Relaxed structures: KHBr2

Films of KHBr2 with (11-20) faces were cut to different thicknesses. Each has the bulk's composition, and bare surfaces. Indices refer to the conventional cell of the ordered crystal (P63/mmc). The in-plane lattice was held at the bulk's, and all atoms relaxed.

KHBr2 (P63/mmc), relaxed in r2SCAN+rVV10:
{"group": "P6_3/mmc", "cell": {"a": 5.018, "c": 12.885}, "sites": [["Br", "4f", "1/3", "2/3", 0.1184], ["H", "2c", "1/3", "2/3", 0.25], ["K", "2a", 0, 0, 0]]}

The (11-20) surface of KHBr2 (P63/mmc), 5.1 Å film, relaxed in HSE06:
16
Lattice="12.8773 0 0 0 8.9683 0 0 0 15.5581" pbc="T T F"
Br 7.965 1.813 6.226
Br 11.351 1.813 6.226
Br 1.526 7.155 6.226
Br 4.912 7.155 6.226
H 9.658 1.833 6.275
H 3.219 7.135 6.275
K 0 4.484 7.14
K 6.439 4.484 7.14
K 0 0 8.418
K 6.439 0 8.418
Br 1.526 2.671 9.332
H 3.219 2.651 9.283
Br 4.912 2.671 9.332
Br 7.965 6.297 9.332
H 9.658 6.317 9.283
Br 11.351 6.297 9.332

The (11-20) surface of KHBr2 (P63/mmc), 5.1 Å film, relaxed in PBEsol:
16
Lattice="12.6448 0 0 0 8.8614 0 0 0 15.5581" pbc="T T F"
Br 7.784 1.906 6.134
Br 11.183 1.906 6.134
Br 1.461 6.956 6.134
Br 4.861 6.956 6.134
H 9.484 1.926 6.192
H 3.161 6.935 6.192
K 0 4.431 7.345
K 6.322 4.431 7.345
K 0 0 8.213
K 6.322 0 8.213
Br 1.461 2.525 9.424
H 3.161 2.504 9.366
Br 4.861 2.525 9.424
Br 7.784 6.337 9.424
Br 11.183 6.337 9.424
H 9.484 6.357 9.366

The (11-20) surface of KHBr2 (P63/mmc), 5.1 Å film, relaxed in r2SCAN:
16
Lattice="12.8713 0 0 0 8.8503 0 0 0 15.5581" pbc="T T F"
Br 7.956 1.724 6.251
H 9.653 1.75 6.294
Br 11.351 1.724 6.251
Br 1.52 7.126 6.251
H 3.218 7.101 6.294
Br 4.915 7.126 6.251
K 0 4.425 7.056
K 6.436 4.425 7.056
K 0 0 8.502
K 6.436 0 8.502
Br 1.52 2.701 9.307
H 3.218 2.676 9.264
Br 4.915 2.701 9.307
Br 7.956 6.149 9.307
Br 11.351 6.149 9.307
H 9.653 6.175 9.264

The (11-20) surface of KHBr2 (P63/mmc), 5.1 Å film, relaxed in r2SCAN+rVV10:
16
Lattice="12.8915 0 0 0 8.6902 0 0 0 15.5581" pbc="T T F"
Br 7.972 1.603 6.323
Br 11.365 1.603 6.323
Br 1.526 7.087 6.323
Br 4.919 7.087 6.323
H 9.669 1.633 6.366
H 3.223 7.057 6.366
K 0 4.345 6.918
K 6.446 4.345 6.918
K 0 0 8.64
K 6.446 0 8.64
Br 1.526 2.742 9.235
H 3.223 2.712 9.192
Br 4.919 2.742 9.235
Br 7.972 5.948 9.235
Br 11.365 5.948 9.235
H 9.669 5.979 9.192

The (11-20) surface of KHBr2 (P63/mmc), 7.7 Å film, relaxed in HSE06:
24
Lattice="12.8773 0 0 0 8.9683 0 0 0 18.1162" pbc="T T F"
Br 7.961 1.659 6.507
H 9.658 1.697 6.538
Br 11.355 1.659 6.507
Br 1.522 7.309 6.507
H 3.219 7.271 6.538
Br 4.917 7.309 6.507
K 0 4.484 6.625
K 6.439 4.484 6.625
K 0 0 9.058
K 6.439 0 9.058
Br 1.532 2.956 9.058
H 3.219 2.979 9.058
Br 4.907 2.956 9.058
Br 7.97 6.013 9.058
H 9.658 5.99 9.058
Br 11.346 6.013 9.058
K 0 4.484 11.491
K 6.439 4.484 11.491
Br 7.961 1.659 11.61
H 9.658 1.697 11.578
Br 11.355 1.659 11.61
Br 1.522 7.309 11.61
H 3.219 7.271 11.578
Br 4.917 7.309 11.61

The (11-20) surface of KHBr2 (P63/mmc), 7.7 Å film, relaxed in PBEsol:
24
Lattice="12.6448 0 0 0 8.8614 0 0 0 18.1162" pbc="T T F"
Br 7.78 1.62 6.537
Br 11.188 1.62 6.537
Br 1.457 7.242 6.537
Br 4.865 7.242 6.537
H 9.484 1.662 6.572
K 0 4.431 6.641
K 6.322 4.431 6.641
H 3.161 7.199 6.572
K 0 0 9.058
K 6.322 0 9.058
Br 1.467 2.928 9.058
Br 4.856 2.928 9.058
H 3.161 2.955 9.058
Br 7.789 5.933 9.058
H 9.484 5.906 9.058
Br 11.178 5.933 9.058
H 9.484 1.662 11.544
K 0 4.431 11.475
K 6.322 4.431 11.475
H 3.161 7.199 11.544
Br 7.78 1.62 11.579
Br 11.188 1.62 11.579
Br 1.457 7.242 11.579
Br 4.865 7.242 11.579

The (11-20) surface of KHBr2 (P63/mmc), 7.7 Å film, relaxed in r2SCAN:
24
Lattice="12.8713 0 0 0 8.8503 0 0 0 18.1162" pbc="T T F"
Br 7.953 1.605 6.547
Br 11.354 1.605 6.547
Br 1.517 7.246 6.547
Br 4.918 7.246 6.547
H 9.653 1.642 6.58
K 0 4.425 6.616
K 6.436 4.425 6.616
H 3.218 7.208 6.58
K 0 0 9.058
K 6.436 0 9.058
Br 1.526 2.941 9.058
Br 4.91 2.941 9.058
H 3.218 2.964 9.058
Br 7.962 5.91 9.058
H 9.653 5.887 9.058
Br 11.345 5.91 9.058
H 9.653 1.642 11.536
K 0 4.425 11.5
K 6.436 4.425 11.5
H 3.218 7.208 11.536
Br 7.953 1.605 11.569
Br 11.354 1.605 11.569
Br 1.517 7.246 11.569
Br 4.918 7.246 11.569

The (11-20) surface of KHBr2 (P63/mmc), 7.7 Å film, relaxed in r2SCAN+rVV10:
24
Lattice="12.8915 0 0 0 8.6902 0 0 0 18.1162" pbc="T T F"
Br 7.97 1.546 6.576
Br 11.368 1.546 6.576
H 9.669 1.586 6.614
K 0 4.345 6.612
K 6.446 4.345 6.612
Br 1.524 7.145 6.576
H 3.223 7.104 6.614
Br 4.922 7.145 6.576
K 0 0 9.058
K 6.446 0 9.058
Br 1.532 2.911 9.058
H 3.223 2.931 9.058
Br 4.914 2.911 9.058
Br 7.977 5.78 9.058
H 9.669 5.759 9.058
Br 11.36 5.78 9.058
Br 7.97 1.546 11.54
Br 11.368 1.546 11.54
H 9.669 1.586 11.502
K 0 4.345 11.504
K 6.446 4.345 11.504
Br 1.524 7.145 11.54
H 3.223 7.104 11.502
Br 4.922 7.145 11.54

The (11-20) surface of KHBr2 (P63/mmc), 10.2 Å film, relaxed in HSE06:
32
Lattice="12.8773 0 0 0 8.9683 0 0 0 20.6742" pbc="T T F"
Br 7.961 1.694 6.369
H 9.658 1.729 6.411
Br 11.355 1.694 6.369
H 3.219 7.239 6.411
Br 1.523 7.274 6.369
Br 4.916 7.274 6.369
K 0 4.484 6.812
K 6.439 4.484 6.812
K 0 0 8.792
K 6.439 0 8.792
Br 1.527 2.952 9.24
H 3.219 2.964 9.227
Br 4.912 2.952 9.24
Br 7.966 6.016 9.24
H 9.658 6.005 9.227
Br 11.35 6.016 9.24
Br 7.966 1.532 11.434
H 9.658 1.521 11.448
Br 11.35 1.532 11.434
Br 1.527 7.436 11.434
H 3.219 7.448 11.448
Br 4.912 7.436 11.434
K 0 4.484 11.883
K 6.439 4.484 11.883
K 0 0 13.862
K 6.439 0 13.862
Br 1.523 2.79 14.305
H 3.219 2.755 14.263
Br 4.916 2.79 14.305
Br 7.961 6.179 14.305
H 9.658 6.213 14.263
Br 11.355 6.179 14.305

The (11-20) surface of KHBr2 (P63/mmc), 10.2 Å film, relaxed in PBEsol:
32
Lattice="12.6448 0 0 0 8.8614 0 0 0 20.6742" pbc="T T F"
Br 7.781 1.661 6.396
H 9.484 1.701 6.443
Br 11.186 1.661 6.396
Br 1.458 7.2 6.396
H 3.161 7.161 6.443
Br 4.864 7.2 6.396
K 0 4.431 6.863
K 6.322 4.431 6.863
K 0 0 8.8
K 6.322 0 8.8
Br 1.462 2.919 9.277
H 3.161 2.934 9.259
Br 4.86 2.919 9.277
Br 7.784 5.943 9.277
H 9.484 5.928 9.259
Br 11.183 5.943 9.277
Br 7.784 1.512 11.397
H 9.484 1.497 11.415
Br 11.183 1.512 11.397
Br 1.462 7.349 11.397
Br 4.86 7.349 11.397
H 3.161 7.364 11.415
K 0 4.431 11.875
K 6.322 4.431 11.875
K 0 0 13.811
K 6.322 0 13.811
H 3.161 2.73 14.231
H 9.484 6.132 14.231
Br 1.458 2.769 14.278
Br 4.864 2.769 14.278
Br 7.781 6.092 14.278
Br 11.186 6.092 14.278

The (11-20) surface of KHBr2 (P63/mmc), 10.2 Å film, relaxed in r2SCAN:
32
Lattice="12.8713 0 0 0 8.8503 0 0 0 20.6742" pbc="T T F"
Br 7.954 1.639 6.409
Br 11.353 1.639 6.409
Br 1.518 7.211 6.409
Br 4.917 7.211 6.409
H 9.653 1.676 6.451
H 3.218 7.174 6.451
K 0 4.425 6.823
K 6.436 4.425 6.823
K 0 0 8.822
K 6.436 0 8.822
Br 1.522 2.926 9.263
H 3.218 2.938 9.252
Br 4.914 2.926 9.263
Br 7.958 5.924 9.263
H 9.653 5.912 9.252
Br 11.349 5.924 9.263
Br 7.958 1.499 11.412
H 9.653 1.487 11.422
Br 11.349 1.499 11.412
Br 1.522 7.351 11.412
H 3.218 7.363 11.422
Br 4.914 7.351 11.412
K 0 4.425 11.852
K 6.436 4.425 11.852
K 0 0 13.851
K 6.436 0 13.851
H 3.218 2.749 14.223
H 9.653 6.101 14.223
Br 1.518 2.786 14.265
Br 4.917 2.786 14.265
Br 7.954 6.064 14.265
Br 11.353 6.064 14.265

The (11-20) surface of KHBr2 (P63/mmc), 10.2 Å film, relaxed in r2SCAN+rVV10:
32
Lattice="12.8915 0 0 0 8.6902 0 0 0 20.6742" pbc="T T F"
Br 7.971 1.574 6.468
H 9.669 1.614 6.513
Br 11.366 1.574 6.468
Br 1.525 7.116 6.468
H 3.223 7.076 6.513
Br 4.921 7.116 6.468
K 0 4.345 6.815
K 6.446 4.345 6.815
K 0 0 8.871
K 6.446 0 8.871
H 3.223 2.898 9.249
H 9.669 5.792 9.249
Br 1.528 2.889 9.257
Br 4.918 2.889 9.257
Br 7.974 5.802 9.257
Br 11.363 5.802 9.257
H 9.669 1.447 11.425
Br 7.974 1.457 11.417
Br 11.363 1.457 11.417
Br 1.528 7.234 11.417
H 3.223 7.243 11.425
Br 4.918 7.234 11.417
K 0 4.345 11.803
K 6.446 4.345 11.803
K 0 0 13.859
K 6.446 0 13.859
H 3.223 2.731 14.161
Br 1.525 2.771 14.206
Br 4.921 2.771 14.206
Br 7.971 5.919 14.206
Br 11.366 5.919 14.206
H 9.669 5.959 14.161

The (11-20) surface of KHBr2 (P63/mmc), 12.8 Å film, relaxed in HSE06:
40
Lattice="12.8773 0 0 0 8.9683 0 0 0 23.2323" pbc="T T F"
Br 7.961 1.667 6.445
Br 11.355 1.667 6.445
Br 1.523 7.301 6.445
Br 4.916 7.301 6.445
H 9.658 1.703 6.48
H 3.219 7.265 6.48
K 0 4.484 6.662
K 6.439 4.484 6.662
K 0 0 8.936
K 6.439 0 8.936
Br 1.529 2.958 9.088
H 3.219 2.971 9.089
Br 4.909 2.958 9.088
Br 7.968 6.01 9.088
H 9.658 5.997 9.089
Br 11.348 6.01 9.088
Br 7.96 1.477 11.616
H 9.658 1.484 11.616
Br 11.356 1.477 11.616
K 0 4.484 11.616
K 6.439 4.484 11.616
Br 1.522 7.491 11.616
H 3.219 7.485 11.616
Br 4.917 7.491 11.616
Br 1.529 2.958 14.144
H 3.219 2.971 14.143
Br 4.909 2.958 14.144
Br 7.968 6.01 14.144
H 9.658 5.997 14.143
Br 11.348 6.01 14.144
K 0 0 14.296
K 6.439 0 14.296
K 0 4.484 16.57
K 6.439 4.484 16.57
Br 7.961 1.667 16.787
H 9.658 1.703 16.752
Br 11.355 1.667 16.787
Br 1.523 7.301 16.787
H 3.219 7.265 16.752
Br 4.916 7.301 16.787

The (11-20) surface of KHBr2 (P63/mmc), 12.8 Å film, relaxed in PBEsol:
40
Lattice="12.6448 0 0 0 8.8614 0 0 0 23.2323" pbc="T T F"
Br 7.78 1.627 6.494
Br 11.187 1.627 6.494
H 9.484 1.668 6.531
Br 1.458 7.235 6.494
H 3.161 7.194 6.531
Br 4.865 7.235 6.494
K 0 4.431 6.703
K 6.322 4.431 6.703
K 0 0 8.969
K 6.322 0 8.969
Br 1.464 2.926 9.115
H 3.161 2.941 9.115
Br 4.858 2.926 9.115
Br 7.787 5.935 9.115
H 9.484 5.92 9.115
Br 11.181 5.935 9.115
Br 7.778 1.453 11.616
H 9.484 1.459 11.616
Br 11.189 1.453 11.616
K 0 4.431 11.616
K 6.322 4.431 11.616
Br 1.456 7.409 11.616
H 3.161 7.403 11.616
Br 4.866 7.409 11.616
Br 1.464 2.926 14.118
H 3.161 2.941 14.117
Br 4.858 2.926 14.118
Br 7.787 5.935 14.118
H 9.484 5.92 14.117
Br 11.181 5.935 14.118
K 0 0 14.264
K 6.322 0 14.264
K 0 4.431 16.53
K 6.322 4.431 16.53
Br 7.78 1.627 16.739
Br 11.187 1.627 16.739
H 9.484 1.668 16.701
Br 1.458 7.235 16.739
H 3.161 7.194 16.701
Br 4.865 7.235 16.739

The (11-20) surface of KHBr2 (P63/mmc), 12.8 Å film, relaxed in r2SCAN:
40
Lattice="12.8713 0 0 0 8.8503 0 0 0 23.2323" pbc="T T F"
Br 7.954 1.609 6.509
H 9.653 1.645 6.543
Br 11.353 1.609 6.509
Br 1.518 7.241 6.509
H 3.218 7.205 6.543
Br 4.918 7.241 6.509
K 0 4.425 6.668
K 6.436 4.425 6.668
K 0 0 8.983
K 6.436 0 8.983
Br 1.524 2.934 9.104
H 3.218 2.947 9.107
Br 4.912 2.934 9.104
Br 7.959 5.916 9.104
H 9.653 5.904 9.107
Br 11.347 5.916 9.104
Br 7.952 1.452 11.616
H 9.653 1.458 11.616
Br 11.355 1.452 11.616
K 0 4.425 11.616
K 6.436 4.425 11.616
Br 1.517 7.398 11.616
H 3.218 7.393 11.616
Br 4.919 7.398 11.616
Br 1.524 2.934 14.128
H 3.218 2.947 14.125
Br 4.912 2.934 14.128
Br 7.959 5.916 14.128
H 9.653 5.904 14.125
Br 11.347 5.916 14.128
K 0 0 14.249
K 6.436 0 14.249
K 0 4.425 16.564
K 6.436 4.425 16.564
Br 7.954 1.609 16.723
H 9.653 1.645 16.69
Br 11.353 1.609 16.723
Br 1.518 7.241 16.723
H 3.218 7.205 16.69
Br 4.918 7.241 16.723

The (11-20) surface of KHBr2 (P63/mmc), 12.8 Å film, relaxed in r2SCAN+rVV10:
40
Lattice="12.8915 0 0 0 8.6902 0 0 0 23.2323" pbc="T T F"
Br 7.97 1.549 6.588
Br 11.367 1.549 6.588
H 9.669 1.589 6.626
Br 1.525 7.141 6.588
H 3.223 7.102 6.626
Br 4.921 7.141 6.588
K 0 4.345 6.697
K 6.446 4.345 6.697
K 0 0 9.038
K 6.446 0 9.038
Br 1.53 2.895 9.132
H 3.223 2.906 9.137
Br 4.916 2.895 9.132
Br 7.976 5.795 9.132
H 9.669 5.784 9.137
Br 11.361 5.795 9.132
Br 7.97 1.425 11.616
H 9.669 1.431 11.616
Br 11.368 1.425 11.616
K 0 4.345 11.616
K 6.446 4.345 11.616
Br 1.524 7.265 11.616
H 3.223 7.259 11.616
Br 4.922 7.265 11.616
Br 1.53 2.895 14.1
H 3.223 2.906 14.095
Br 4.916 2.895 14.1
Br 7.976 5.795 14.1
H 9.669 5.784 14.095
Br 11.361 5.795 14.1
K 0 0 14.195
K 6.446 0 14.195
K 0 4.345 16.536
K 6.446 4.345 16.536
Br 7.97 1.549 16.644
Br 11.367 1.549 16.644
H 9.669 1.589 16.607
Br 1.525 7.141 16.644
H 3.223 7.102 16.607
Br 4.921 7.141 16.644
